Relaxed structures: ZrTiCu2

Films of ZrTiCu2 with (110) faces were cut to different thicknesses. Each has the bulk's composition, and bare surfaces. The in-plane lattice was held at the bulk's, and all atoms relaxed.

The (110) surface of ZrTiCu2 (P4/mmm), 4.4 Å film, spin-polarized, relaxed in PBE (Quantum ESPRESSO):
8
Lattice="6.5004 0 0 0 4.4337 0 0 0 15.22" pbc="T T F"
Ti 0 0 6.394
Zr 3.25 0 6.477
Cu 1.39 2.217 6.75
Cu 5.111 2.217 6.75
Cu 1.39 0 8.47
Cu 5.111 0 8.47
Zr 3.25 2.217 8.743
Ti 0 2.217 8.826

The (110) surface of ZrTiCu2 (P4/mmm), 6.7 Å film, spin-polarized, relaxed in PBE (Quantum ESPRESSO):
12
Lattice="6.5004 0 0 0 4.4337 0 0 0 17.44" pbc="T T F"
Ti 0 0 6.469
Zr 3.25 0 6.583
Cu 1.423 2.217 6.63
Cu 5.078 2.217 6.63
Cu 1.359 0 8.72
Cu 5.141 0 8.72
Ti 0 2.217 8.72
Zr 3.25 2.217 8.72
Cu 1.423 2.217 10.81
Cu 5.078 2.217 10.81
Zr 3.25 0 10.858
Ti 0 0 10.971

The (110) surface of ZrTiCu2 (P4/mmm), 8.9 Å film, spin-polarized, relaxed in PBE (Quantum ESPRESSO):
16
Lattice="6.5004 0 0 0 4.4337 0 0 0 19.66" pbc="T T F"
Ti 0 0 6.355
Zr 3.25 0 6.534
Cu 1.403 2.217 6.724
Cu 5.097 2.217 6.724
Cu 1.357 0 8.458
Cu 5.144 0 8.458
Ti 0 2.217 8.849
Zr 3.25 2.217 8.805
Ti 0 0 10.811
Zr 3.25 0 10.855
Cu 1.357 2.217 11.202
Cu 5.144 2.217 11.202
Cu 1.403 0 12.936
Cu 5.097 0 12.936
Zr 3.25 2.217 13.126
Ti 0 2.217 13.305
